Relaxed structures: KC

The crystal structure of KC was changed from I41/acd to zinc blende, Immm or WC type. The composition was held, and the atoms and the lattice relaxed within each structure's symmetry.

KC (I41/acd), relaxed in PBEsol (GPAW):
{"group": "I4_1/acd", "origin": 2, "cell": {"a": 7.506, "c": 14.336}, "sites": [["C", "16f", 0.0596, 0.1904, 0.625], ["K", "16e", 0.1904, 0, 0.25]]}

KC (I41/acd), relaxed in PBE+D3 (VASP):
{"group": "I4_1/acd", "origin": 2, "cell": {"a": 7.594, "c": 14.485}, "sites": [["C", "16f", 0.059, 0.191, 0.625], ["K", "16e", 0.1928, 0, 0.25]]}

KC (F-43m), relaxed in PBEsol (GPAW) (doubtful):
{"group": "F-43m", "cell": {"a": 6.387}, "sites": [["C", "4d", 0.25, 0.25, 0.75], ["K", "4a", 0, 0, 0]]}

KC (F-43m), relaxed in LDA (SIESTA):
{"group": "F-43m", "cell": {"a": 6.197}, "sites": [["C", "4d", 0.25, 0.25, 0.75], ["K", "4a", 0, 0, 0]]}

KC (Immm), relaxed in PBE+D3 (VASP):
{"group": "Immm", "cell": {"a": 4.753, "b": 6.005, "c": 7.283}, "sites": [["C", "4g", 0, 0.3946, 0], ["K", "4i", 0, 0, 0.2476]]}

KC (Immm), relaxed in LDA (SIESTA):
{"group": "Immm", "cell": {"a": 4.609, "b": 5.891, "c": 7.094}, "sites": [["C", "4g", 0, 0.3908, 0], ["K", "4i", 0, 0, 0.2483]]}
